Trigonal CaAgF6 from first principles

This crystal was built from CaCuF6 (R-3) by replacing Cu by Ag. Relaxed with PBEsol (VASP) in place of PBEsol (our DFT code), this cell has proportions that differ by 3%, so its geometry is uncertain.

Method
r2SCAN: meta-GGA DFT (our DFT code), gave the structure
HSE06: hybrid DFT (our DFT code), relaxed for itself
PBEsol: plane-wave DFT (our DFT code), relaxed for itself
SevenNet-l3i5: machine-learned potential, relaxed for itself

Computing times, on virtual CPUs of a shared AMD EPYC server
Method | k-points | One run
r2SCAN (our DFT code) | 9×9×9 | 62 s on 1 CPU
PBEsol (our DFT code) | 9×9×9 | 39 s on 1 CPU
TM (VASP) | 9×9×9 | not given
r2SCAN (our DFT code, second run) | 9×9×9 | 34 s on 1 CPU
HSE06 (our DFT code) | 7×7×7 | 33 s on 6 CPUs
SevenNet-l3i5 | n/a | under 1 s on 1 CPU
One run is the wall time to compute the 8-atom cell from scratch, at fixed geometry with those k-points, plus any analysis of its bands, orbitals and charges, which differs between methods.

HSE06 tends to make a metal's bands too wide and its moments too large, so a GGA is often nearer to measurement. The density of states is a broadened average over interpolated bands, and can be 20% or more from the value at the Fermi level itself. A review of the runs doubts the density of states, as the average over energy may be far from the value at the Fermi level itself, and can even change the other way.

Structure
Trigonal, R-3 (No. 148, hexagonal axes), with a = 5.175 Å, c = 14.989 Å
F 18f (0.0202, 0.3649, 0.0887)
Ca 3a (0, 0, 0)
Ag 3b (0, 0, 1/2)

Properties
Property | Method and value
Formation energy (eV/atom) | r2SCAN gives −2.120, HSE06 gives −1.843, PBEsol gives −1.956, SevenNet-l3i5 gives −2.018
Volume per atom (Å³) | r2SCAN gives 14.48, HSE06 gives 16.24, PBEsol gives 15.01, SevenNet-l3i5 gives 16.04
Bulk modulus (GPa) | SevenNet-l3i5 gives 17
Density of states at E_F (states/eV per atom) | r2SCAN gives 1.25, HSE06 gives 1.17, PBEsol gives 1.24
Highest phonon at Γ (cm⁻¹) | r2SCAN gives 531, HSE06 gives 542, PBEsol gives 519, SevenNet-l3i5 gives 477

It has no band gap in r2SCAN, and the states at the Fermi level are mainly F p and Ag d. It has none in HSE06 either. In VASP, PBEsol gives a volume per atom of 14.57 Å³ (while in our DFT code it gives 15.01 Å³).

Stability
At 0 K, r2SCAN finds it unstable, with imaginary vibration at the zone centre (down to 206i cm⁻¹), though local-orbital WC in the program SIESTA finds no imaginary vibration at the zone centre.